Relaxed structures: PtCu3

In PtCu3, every Cu atom was replaced by Al or Ru. Each began in the structure of PtCu3, and the atoms and the lattice relaxed within its symmetry.

PtCu3 (Pm-3m), relaxed in AM05+SOC (VASP):
{"group": "Pm-3m", "cell": {"a": 3.663}, "sites": [["Cu", "3c", 0, 0.5, 0.5], ["Pt", "1a", 0, 0, 0]]}

PtCu3 (Pm-3m), relaxed in mBEEF (VASP):
{"group": "Pm-3m", "cell": {"a": 3.668}, "sites": [["Cu", "3c", 0, 0.5, 0.5], ["Pt", "1a", 0, 0, 0]]}

PtCu3 (Pm-3m), relaxed in TPSS (VASP):
{"group": "Pm-3m", "cell": {"a": 3.692}, "sites": [["Cu", "3c", 0, 0.5, 0.5], ["Pt", "1a", 0, 0, 0]]}

PtAl3 (Pm-3m), relaxed in r2SCAN (our DFT code):
{"group": "Pm-3m", "cell": {"a": 3.899}, "sites": [["Al", "3c", 0, 0.5, 0.5], ["Pt", "1a", 0, 0, 0]]}

PtAl3 (Pm-3m), relaxed in AM05+SOC (VASP):
{"group": "Pm-3m", "cell": {"a": 3.894}, "sites": [["Al", "3c", 0, 0.5, 0.5], ["Pt", "1a", 0, 0, 0]]}

PtAl3 (Pm-3m), relaxed in mBEEF (VASP):
{"group": "Pm-3m", "cell": {"a": 3.885}, "sites": [["Al", "3c", 0, 0.5, 0.5], ["Pt", "1a", 0, 0, 0]]}

PtAl3 (Pm-3m), relaxed in TPSS (VASP):
{"group": "Pm-3m", "cell": {"a": 3.917}, "sites": [["Al", "3c", 0, 0.5, 0.5], ["Pt", "1a", 0, 0, 0]]}

PtRu3 (Pm-3m), relaxed in AM05+SOC (VASP):
{"group": "Pm-3m", "cell": {"a": 3.784}, "sites": [["Pt", "1a", 0, 0, 0], ["Ru", "3c", 0, 0.5, 0.5]]}

PtRu3 (Pm-3m), relaxed in mBEEF (VASP):
{"group": "Pm-3m", "cell": {"a": 3.784}, "sites": [["Pt", "1a", 0, 0, 0], ["Ru", "3c", 0, 0.5, 0.5]]}

PtRu3 (Pm-3m), relaxed in TPSS (VASP):
{"group": "Pm-3m", "cell": {"a": 3.82}, "sites": [["Pt", "1a", 0, 0, 0], ["Ru", "3c", 0, 0.5, 0.5]]}

PtRu3 (Pm-3m), relaxed in LDA (SIESTA):
{"group": "Pm-3m", "cell": {"a": 3.78}, "sites": [["Pt", "1a", 0, 0, 0], ["Ru", "3c", 0, 0.5, 0.5]]}

PtRu3 (Pm-3m), held on the lattice of PtCu3, relaxed in r2SCAN (our DFT code):
{"group": "Pm-3m", "cell": {"a": 3.684}, "sites": [["Pt", "1a", 0, 0, 0], ["Ru", "3c", 0, 0.5, 0.5]]}

PtRu3 (Pm-3m), held on the lattice of PtCu3, relaxed in PBEsol (our DFT code):
{"group": "Pm-3m", "cell": {"a": 3.666}, "sites": [["Pt", "1a", 0, 0, 0], ["Ru", "3c", 0, 0.5, 0.5]]}

PtRu3 (Pm-3m), held on the lattice of PtCu3, relaxed in AM05+SOC (VASP):
{"group": "Pm-3m", "cell": {"a": 3.663}, "sites": [["Pt", "1a", 0, 0, 0], ["Ru", "3c", 0, 0.5, 0.5]]}

PtRu3 (Pm-3m), held on the lattice of PtCu3, relaxed in mBEEF (VASP):
{"group": "Pm-3m", "cell": {"a": 3.668}, "sites": [["Pt", "1a", 0, 0, 0], ["Ru", "3c", 0, 0.5, 0.5]]}

PtRu3 (Pm-3m), held on the lattice of PtCu3, relaxed in TPSS (VASP):
{"group": "Pm-3m", "cell": {"a": 3.692}, "sites": [["Pt", "1a", 0, 0, 0], ["Ru", "3c", 0, 0.5, 0.5]]}

PtRu3 (Pm-3m), held on the lattice of PtCu3, relaxed in LDA (SIESTA):
{"group": "Pm-3m", "cell": {"a": 3.626}, "sites": [["Pt", "1a", 0, 0, 0], ["Ru", "3c", 0, 0.5, 0.5]]}
